Relaxed structures: TiSn3S6Se2

One point defect at a time was put into TiSn3S6Se2: S vacancy (site 3 of 3); Sn vacancy (next to 3 S and 3 Se); S interstitial. The perfect cell has 36 atoms. Its lattice was held, and the atoms relaxed.

TiSn3S6Se2 (P-3m1), relaxed in r2SCAN+D3(BJ):
{"group": "P-3m1", "cell": {"a": 3.647, "c": 23.848}, "sites": [["S", "2d", "1/3", "2/3", 0.0615], ["S", "2d", "1/3", "2/3", 0.3221], ["S", "2d", "1/3", "2/3", 0.5546], ["Se", "2d", "1/3", "2/3", 0.8077], ["Sn", "1a", 0, 0, 0], ["Sn", "2c", 0, 0, 0.2604], ["Ti", "1b", 0, 0, 0.5]]}

A neutral S vacancy (site 3 of 3) in TiSn3S6Se2 (P-3m1), 36-atom cell, spin-polarized, relaxed in r2SCAN+D3(BJ):
{"group": "P31m", "cell": {"a": 6.318, "c": 23.848}, "sites": [["S", "1a", 0, 0, 0.0615], ["S", "1a", 0, 0, 0.3217], ["S", "2b", "1/3", "2/3", 0.0615], ["S", "2b", "1/3", "2/3", 0.3221], ["S", "2b", "1/3", "2/3", 0.5561], ["S", "3c", 0, 0.2954, 0.4486], ["S", "3c", 0, 0.3317, 0.6778], ["S", "3c", 0, 0.3334, 0.9384], ["Se", "1a", 0, 0, 0.8082], ["Se", "2b", "1/3", "2/3", 0.8076], ["Se", "3c", 0, 0.3334, 0.1921], ["Sn", "3c", 0, 0.6665, 0.2602], ["Sn", "3c", 0, 0.6666, 0.9999], ["Sn", "3c", 0, 0.6673, 0.7397], ["Ti", "3c", 0, 0.6036, 0.4961]]}

A neutral S vacancy (site 3 of 3) in TiSn3S6Se2 (P-3m1), 36-atom cell, spin-polarized, relaxed in rVV10:
{"group": "P31m", "cell": {"a": 6.445, "c": 23.545}, "sites": [["S", "1a", 0, 0, 0.0635], ["S", "1a", 0, 0, 0.3238], ["S", "2b", "1/3", "2/3", 0.0635], ["S", "2b", "1/3", "2/3", 0.3243], ["S", "2b", "1/3", "2/3", 0.5571], ["S", "3c", 0, 0.2943, 0.449], ["S", "3c", 0, 0.3308, 0.6753], ["S", "3c", 0, 0.3334, 0.9359], ["Se", "1a", 0, 0, 0.8106], ["Se", "2b", "1/3", "2/3", 0.8099], ["Se", "3c", 0, 0.3334, 0.1894], ["Sn", "3c", 0, 0.6663, 0.26], ["Sn", "3c", 0, 0.6666, 0.9997], ["Sn", "3c", 0, 0.6676, 0.7395], ["Ti", "3c", 0, 0.6013, 0.4967]]}

A neutral Sn vacancy (next to 3 S and 3 Se) in TiSn3S6Se2 (P-3m1), 36-atom cell, relaxed in r2SCAN+D3(BJ):
35
Lattice="5.4712 3.1588 0 0 -6.3176 0 0 0 -23.8482" pbc="T T T"
Sn 1.938 -3.093 -23.669
Sn 0.111 0.061 -23.681
Sn 3.764 0.063 -23.667
S 0.104 -4.154 -22.213
S 1.927 -0.994 -22.212
S 3.76 2.17 -22.208
Se 1.743 -5.297 -19.222
Se 3.566 -2.141 -19.221
Se 5.393 1.018 -19.221
Sn 1.734 -3.197 -17.598
Sn 5.382 -3.197 -17.6
Sn 3.558 -0.039 -17.601
S 3.55 -4.255 -16.134
S 1.725 -1.094 -16.134
S 5.372 -1.097 -16.134
S 1.547 -5.399 -13.292
S 3.375 -2.235 -13.296
S 5.201 0.922 -13.299
Ti 1.593 -3.283 -12.07
Ti 3.414 -0.105 -12.041
Ti 5.231 -3.285 -11.883
S 3.369 -4.35 -10.705
S 1.545 -1.196 -10.701
S 5.186 -1.181 -10.696
S 1.248 -5.56 -7.959
S 3.317 -2.474 -7.797
S 4.961 1.049 -7.573
Sn 3.103 -0.288 -6.872
Sn 1.338 -3.445 -6.848
Se 0.453 -5.973 -4.398
Se 2.569 -0.659 -4.371
Se 1.117 -3.722 -4.308
S 0.114 -2.041 -1.297
S 3.762 -2.042 -1.297
S 1.952 1.122 -1.273

A neutral Sn vacancy (next to 3 S and 3 Se) in TiSn3S6Se2 (P-3m1), 36-atom cell, relaxed in rVV10:
35
Lattice="5.5816 3.2226 0 0 -6.4451 0 0 0 -23.5454" pbc="T T T"
Sn 0.126 -6.37 -23.381
Sn 1.991 -3.14 -23.36
Sn 3.854 0.078 -23.357
S 0.114 -4.229 -21.876
S 3.85 -4.216 -21.869
S 1.972 -1.004 -21.874
Se 1.794 -5.395 -19.049
Se 3.652 -2.173 -19.046
Se 5.515 1.047 -19.046
Sn 1.779 -3.255 -17.383
Sn 5.5 -3.255 -17.386
Sn 3.639 -0.032 -17.384
S 3.627 -4.337 -15.888
S 1.762 -1.111 -15.887
S 5.486 -1.118 -15.887
S 3.414 -2.284 -13.155
S 5.297 0.913 -13.159
S 1.573 -5.522 -13.136
Ti 1.696 -3.362 -11.948
Ti 3.534 -0.061 -11.919
Ti 5.374 3.096 -11.677
S 3.425 -4.456 -10.548
S 1.53 -1.259 -10.544
S 5.245 -1.241 -10.541
S 1.264 -5.687 -7.891
S 3.399 -2.533 -7.721
S 5.048 1.084 -7.494
Sn 1.359 -3.513 -6.786
Sn 3.164 -0.301 -6.78
Se 0.393 -6.101 -4.308
Se 1.093 -3.804 -4.196
Se 2.533 -0.725 -4.24
S 0.129 -2.069 -1.329
S 3.852 -2.066 -1.331
S 2.016 1.163 -1.293

A neutral S interstitial in TiSn3S6Se2 (P-3m1), 36-atom cell, relaxed in r2SCAN+D3(BJ):
37
Lattice="5.4712 3.1588 0 0 -6.3176 0 0 0 -23.8482" pbc="T T T"
S 0.534 -4.126 -22.611
S 3.981 -3.78 -22.611
S 1.475 -1.246 -22.368
S 3.104 -0.307 -21.734
Se 1.454 -5.446 -19.112
Se 3.3 -2.327 -19.112
Se 5.144 0.869 -19.127
Sn 5.134 -3.35 -17.477
Sn 1.485 -3.346 -17.477
Sn 3.311 -0.189 -17.525
S 1.508 -1.229 -16.025
S 5.129 -1.226 -16.025
S 3.322 1.905 -16.025
S 1.673 -5.35 -13.185
S 3.504 -2.19 -13.183
S 5.326 0.964 -13.185
Ti 1.714 -3.293 -11.939
Ti 5.346 3.017 -11.928
Ti 3.535 -0.136 -11.797
S 1.687 -1.132 -10.589
S 5.34 -1.133 -10.586
S 3.513 2.027 -10.589
S 1.864 -5.234 -7.747
S 0.033 -2.076 -7.746
S 3.685 -2.071 -7.747
Sn 0.048 -6.279 -6.284
Sn 1.873 -3.121 -6.284
Sn 3.696 0.038 -6.273
Se 0.065 -4.172 -4.656
Se 3.705 -4.16 -4.656
Se 1.879 -1.011 -4.66
S 0.274 -1.94 -1.694
S 3.904 -1.789 -1.625
S 2.22 1.129 -1.625
Sn 0.276 -6.079 -0.275
Sn 2.161 -3.027 -0.275
Sn 4.104 0.272 -0.071

A neutral S interstitial in TiSn3S6Se2 (P-3m1), 36-atom cell, relaxed in rVV10:
37
Lattice="5.5816 3.2226 0 0 -6.4451 0 0 0 -23.5454" pbc="T T T"
S 0.526 -4.205 -22.286
S 4.057 -3.875 -22.286
S 1.495 -1.278 -22.021
S 3.159 -0.317 -21.424
Se 1.477 -5.548 -18.918
Se 3.372 -2.383 -18.919
Se 5.259 0.893 -18.936
Sn 3.385 -0.188 -17.302
Sn 1.522 -3.408 -17.236
Sn 5.245 -3.415 -17.236
S 1.555 -1.245 -15.761
S 5.236 -1.24 -15.76
S 3.398 1.944 -15.76
S 1.672 -5.433 -13.031
S 3.573 -2.231 -13.026
S 5.428 0.991 -13.043
Ti 1.814 -3.392 -11.795
Ti 5.46 3.013 -11.835
Ti 3.633 -0.171 -11.572
S 3.59 -4.37 -10.429
S 1.722 -1.131 -10.438
S 5.447 -1.108 -10.422
S 1.899 -5.335 -7.702
S 0.03 -2.113 -7.7
S 3.756 -2.109 -7.701
Sn 0.05 -6.399 -6.21
Sn 1.913 -3.178 -6.209
Sn 3.772 0.046 -6.197
Se 0.073 -4.25 -4.541
Se 3.784 -4.234 -4.539
Se 1.921 -1.024 -4.546
S 0.273 -1.983 -1.744
S 3.967 -1.849 -1.674
S 2.236 1.149 -1.674
Sn 0.266 -6.205 -0.278
Sn 2.195 -3.101 -0.277
Sn 4.171 0.268 -0.12
